Trigonal CoNiGeSi3 from first principles

The starting structure is that of CoNiSi4 (R-3m), with 1/4 of the Si replaced by Ge in one ordered arrangement.

The geometry is from r2SCAN (our DFT code, 500 eV cutoff) under symmetry constraints. Values from the hybrid HSE06 (our DFT code) and PBEsol (our DFT code) follow a separate relaxation.

Computing times, on virtual CPUs of a shared AMD EPYC server
Method | k-points | One run
r2SCAN (our DFT code) | 11×11×11 | 76 s on 1 CPU
PBEsol (our DFT code) | 11×11×11 | 50 s on 1 CPU
r2SCAN (our DFT code, second run) | 11×11×11 | 49 s on 1 CPU
r2SCAN-L (VASP) | 11×11×11 | not given
HSE06 (our DFT code) | 9×9×9 | 60 s on 6 CPUs
HSE12+SOC (our DFT code) | 9×9×9 | 3.1 min on 16 CPUs
RPA@r2SCAN (VASP) | n/a | not given
One run is the wall time to compute the 6-atom cell from scratch, at fixed geometry with those k-points, plus any analysis of its bands, orbitals and charges, which differs between methods. The RPA's time for a cell covers about twenty starts of its program, on the primitive cell and several k-meshes, which count as one run.

The properties listed below are for a state with no moment on Co or Ni. HSE06 tends to make a metal's bands too wide and its moments too large, so a GGA is often nearer to measurement. The density of states is a broadened average over interpolated bands, and can be 20% or more from the value at the Fermi level itself.

Formation energy (eV/atom): r2SCAN gives −0.321, HSE06 gives −0.297, PBEsol gives −0.457
Volume per atom (Å³): r2SCAN gives 13.16, HSE06 gives 13.04, PBEsol gives 13.19
Bulk modulus (GPa): r2SCAN gives 161, HSE06 gives 172, PBEsol gives 160
Density of states at E_F (states/eV per atom): r2SCAN gives 0.19, HSE06 gives 0.16, PBEsol gives 0.20
Shear modulus (GPa): r2SCAN gives 72, HSE06 gives 69, PBEsol gives 66
Debye temperature from elasticity (K): r2SCAN gives 499, HSE06 gives 487, PBEsol gives 478

It has no band gap in r2SCAN. It has none in HSE06 or HSE12+SOC either.

At 0 K, PBEsol finds no imaginary vibration at the zone centre. The RPA's numerical error is about 5 meV per atom in a crystal with a clear gap and 15 in one without, or at times three times that, so it doesn't resolve smaller differences. Its formation energies count from magnetic elements whose own energies can be 0.1 to 0.2 eV per atom off. In RPA@r2SCAN (VASP), at the r2SCAN geometry, this crystal's formation energy from the elements is −0.232 eV/atom.

The crystal is trigonal (R3m). Its primitive cell in POSCAR format:
CoNiGeSi3
1.0
-3.8128 0 0
1.9064 -3.302 0
1.9064 1.1007 6.2695
Si Co Ni Ge
3 1 1 1
Direct
0.741 0.3705 0.1115
0.7581 0.879 0.6371
0.2533 0.6266 0.8799
0.9971 0.9985 0.9956
0.0044 0.5022 0.5065
0.2462 0.1231 0.3692